Relaxed structures: Pt3B

In Pt3B, one B atom in 6 was replaced by O, Al or S. All runs used one cell of 24 atoms, in which the atoms and the lattice relaxed.

O substituting for B in Pt3B (P6322), 1 in 6, relaxed in r2SCAN (VASP):
{"group": "C2", "cell": {"a": 11.103, "b": 9.491, "c": 6.666, "beta": 107.81}, "sites": [["B", "2b", 0, 0.4077, 0.5], ["B", "4c", 0.1588, 0.9071, 0.8105], ["B", "4c", 0.1719, 0.7457, 0.3428], ["O", "2a", 0, 0.3228, 0], ["Pt", "4c", 0.023, 0.2352, 0.3079], ["Pt", "4c", 0.0288, 0.5854, 0.3102], ["Pt", "4c", 0.0416, 0.9135, 0.3256], ["Pt", "4c", 0.127, 0.0589, 0.0199], ["Pt", "4c", 0.1305, 0.7429, 0.0134], ["Pt", "4c", 0.1511, 0.4534, 0.0385], ["Pt", "4c", 0.1815, 0.0933, 0.6318], ["Pt", "4c", 0.1968, 0.4199, 0.6482], ["Pt", "4c", 0.2201, 0.7315, 0.6714]]}

O substituting for B in Pt3B (P6322), 1 in 6, relaxed in PBEsol (VASP):
{"group": "C2", "cell": {"a": 11.04, "b": 9.367, "c": 6.646, "beta": 107.7}, "sites": [["B", "2b", 0, 0.4076, 0.5], ["B", "4c", 0.159, 0.9079, 0.8103], ["B", "4c", 0.171, 0.7456, 0.3426], ["O", "2a", 0, 0.3207, 0], ["Pt", "4c", 0.0227, 0.2336, 0.3073], ["Pt", "4c", 0.0273, 0.585, 0.308], ["Pt", "4c", 0.0409, 0.9143, 0.3257], ["Pt", "4c", 0.1274, 0.0602, 0.0215], ["Pt", "4c", 0.131, 0.7439, 0.014], ["Pt", "4c", 0.1504, 0.453, 0.0359], ["Pt", "4c", 0.1828, 0.0923, 0.6313], ["Pt", "4c", 0.1971, 0.4208, 0.6458], ["Pt", "4c", 0.22, 0.7312, 0.6711]]}

Al substituting for B in Pt3B (P6322), 1 in 6, relaxed in r2SCAN (VASP):
{"group": "R32", "cell": {"a": 9.125, "c": 14.246}, "sites": [["Al", "3a", 0, 0, 0], ["B", "6c", 0, 0, 0.334], ["B", "9e", 0, 0.6717, 0.5], ["Pt", "18f", 0.0727, 0.5257, 0.5857], ["Pt", "18f", 0.1, 0.2248, 0.5812], ["Pt", "18f", 0.107, 0.552, 0.9165]]}

Al substituting for B in Pt3B (P6322), 1 in 6, relaxed in PBEsol (VASP):
{"group": "R32", "cell": {"a": 9.047, "c": 14.228}, "sites": [["Al", "3a", 0, 0, 0], ["B", "6c", 0, 0, 0.3337], ["B", "9e", 0, 0.6707, 0.5], ["Pt", "18f", 0.0723, 0.5238, 0.5854], ["Pt", "18f", 0.1005, 0.2248, 0.5811], ["Pt", "18f", 0.1063, 0.5523, 0.9169]]}

S substituting for B in Pt3B (P6322), 1 in 6, relaxed in r2SCAN (VASP):
{"group": "R32", "cell": {"a": 9.127, "c": 14.11}, "sites": [["B", "6c", 0, 0, 0.1685], ["B", "9d", 0, 0.6738, 0], ["Pt", "18f", 0.0883, 0.5359, 0.0823], ["Pt", "18f", 0.1022, 0.2247, 0.083], ["Pt", "18f", 0.106, 0.5462, 0.4157], ["S", "3b", 0, 0, 0.5]]}

S substituting for B in Pt3B (P6322), 1 in 6, relaxed in PBEsol (VASP):
{"group": "R32", "cell": {"a": 9.03, "c": 14.128}, "sites": [["B", "6c", 0, 0, 0.1678], ["B", "9d", 0, 0.6746, 0], ["Pt", "18f", 0.0879, 0.5363, 0.0826], ["Pt", "18f", 0.1012, 0.2254, 0.083], ["Pt", "18f", 0.1062, 0.5464, 0.4156], ["S", "3b", 0, 0, 0.5]]}
